Relaxed structures: VAu4

Films of VAu4 with (110) faces were cut to different thicknesses. Each has the bulk's composition, and bare surfaces. Indices refer to the conventional cell of the ordered crystal (I4/m). On the cubic axes of the simpler crystal in which V and Au aren't told apart, (110) is of the type {210}. The in-plane lattice was held at the bulk's, and all atoms relaxed.

The (110) surface of VAu4 (I4/m), 4.6 Å film, spin-polarized, relaxed in PBE (VASP):
5
Lattice="4.0438 0 0 -2.0219 4.6083 0 0 0 16.6686" pbc="T T F"
Au 2.022 3.901 6.626
Au 0 1.956 7.336
V 2.022 0 8.334
Au 2.022 2.652 9.332
Au 0 0.707 10.043

The (110) surface of VAu4 (I4/m), 9.2 Å film, spin-polarized, relaxed in PBE (VASP):
10
Lattice="4.0438 0 0 -2.0219 4.6083 0 0 0 21.2755" pbc="T T F"
Au 2.022 3.911 6.584
Au 0 1.944 7.35
V 2.022 0.042 8.291
Au 2.022 2.75 9.229
Au 0 0.874 10.147
Au 0 3.734 11.128
Au 2.022 1.859 12.046
V 2.022 4.566 12.984
Au 0 2.664 13.926
Au 2.022 0.698 14.691

The (110) surface of VAu4 (I4/m), 13.8 Å film, spin-polarized, relaxed in PBE (VASP):
15
Lattice="4.0438 0 0 -2.0219 4.6083 0 0 0 25.8825" pbc="T T F"
Au 2.022 3.894 6.583
Au 0 1.938 7.338
V 2.022 0.037 8.291
Au 2.022 2.75 9.228
Au 0 0.883 10.132
Au 0 3.736 11.1
Au 2.022 1.836 12.059
V 0 0 12.941
Au 0 2.772 13.823
Au 2.022 0.873 14.782
Au 2.022 3.725 15.751
Au 0 1.858 16.655
V 0 4.571 17.592
Au 2.022 2.67 18.545
Au 0 0.714 19.3
